Crystal record: Ta3MgN (Cmcm)

Ta3MgN was derived from Ta3ZnN (Cmcm) by replacing Zn by Mg.

Structure relaxed by r2SCAN in our DFT code. Also run on that structure: the hybrid HSE06 (our DFT code). Relaxed separately: PBEsol (our DFT code) and the machine-learned potential MACE-MPA-0.

Computing times, on virtual CPUs of a shared AMD EPYC server
Method | k-points | One run
r2SCAN (our DFT code) | 10×10×4 | 92 s on 1 CPU
r2SCAN (VASP) | 10×10×4 | not given
PBEsol (our DFT code) | 10×10×4 | 67 s on 1 CPU
r2SCAN+SOC (our DFT code) | 10×10×4 | 67 s on 4 CPUs
HSE06 (our DFT code) | 10×10×4 | 60 s on 8 CPUs
MACE-MPA-0 | n/a | under 1 s on 1 CPU
One run is the wall time to compute the 10-atom cell from scratch, at fixed geometry with those k-points, plus any analysis of its bands, orbitals and charges, which differs between methods.

HSE06 tends to make a metal's bands too wide and its moments too large, so a GGA is often nearer to measurement. The density of states is a broadened average over interpolated bands, and can be 20% or more from the value at the Fermi level itself.

Formation energy (eV/atom): r2SCAN gives −0.430, PBEsol gives −0.423, MACE-MPA-0 gives −0.311
Volume per atom (Å³): r2SCAN gives 15.55, PBEsol gives 15.30, MACE-MPA-0 gives 15.66
Bulk modulus (GPa): PBEsol gives 184, MACE-MPA-0 gives 166
Density of states at E_F (states/eV per atom): r2SCAN gives 0.30, HSE06 gives 0.22, PBEsol gives 0.37
Shear modulus (GPa): PBEsol gives 100, MACE-MPA-0 gives 35
Debye temperature from elasticity (K): PBEsol gives 376, MACE-MPA-0 gives 227
Highest phonon at Γ (cm⁻¹): PBEsol gives 704, MACE-MPA-0 gives 462

It has no band gap in r2SCAN, and the states at the Fermi level are mainly Ta d. It has none in HSE06 either.

At 0 K, PBEsol finds no imaginary vibration at the zone centre.

Orthorhombic, Cmcm (No. 63), with a = 2.964 Å, b = 11.286 Å, c = 9.295 Å
N 4a (0, 0, 0)
Mg 4c (0, 0.2461, 1/4)
Ta 4c (0, 0.0168, 3/4), 8f (0, 0.6303, 0.008)